Relaxed structures: Ti5Si3

The amount of Ge in Ti5Si3 was varied, by putting it in place of one Si atom in cells of 32 and 16 atoms. In each cell the atoms and the lattice relaxed.

Ge substituting for Si in Ti5Si3 (P63/mcm), 8.33% Ge, relaxed in r2SCAN (VASP):
{"group": "Amm2", "cell": {"a": 10.251, "b": 12.922, "c": 7.454}, "sites": [["Ge", "2b", 0.5, 0, 0.6101], ["Si", "2a", 0, 0, 0.6073], ["Si", "4c", 0.2485, 0, 0.3912], ["Si", "4d", 0, 0.1959, 0.1957], ["Si", "4e", 0.5, 0.1961, 0.1969], ["Si", "8f", 0.2499, 0.1957, 0.8039], ["Ti", "2a", 0, 0, 0.2496], ["Ti", "2b", 0.5, 0, 0.248], ["Ti", "4c", 0.2471, 0, 0.75], ["Ti", "4d", 0, 0.1255, 0.8742], ["Ti", "4e", 0.5, 0.1269, 0.8772], ["Ti", "8f", 0.1249, 0.1668, 0.4998], ["Ti", "8f", 0.2501, 0.1256, 0.1255], ["Ti", "8f", 0.3744, 0.1675, 0.4995]]}

Ge substituting for Si in Ti5Si3 (P63/mcm), 16.7% Ge, relaxed in r2SCAN (VASP):
16
Lattice="0 0 5.1331 7.4591 0 0 3.7296 6.4715 0" pbc="T T T"
Ti 1.842 0 1.283
Ge 4.545 0 1.283
Ti 6.539 1.646 1.283
Si 1.466 2.538 1.283
Si 5.196 3.934 1.283
Ti 2.81 4.826 1.283
Ti 3.725 2.17 2.572
Ti 7.455 4.302 2.572
Si 2.911 0 3.85
Ti 5.601 0 3.85
Ti 8.396 1.629 3.85
Si 5.995 2.53 3.85
Si 9.725 3.942 3.85
Ti 4.666 4.842 3.85
Ti 3.725 2.17 5.127
Ti 7.455 4.302 5.127
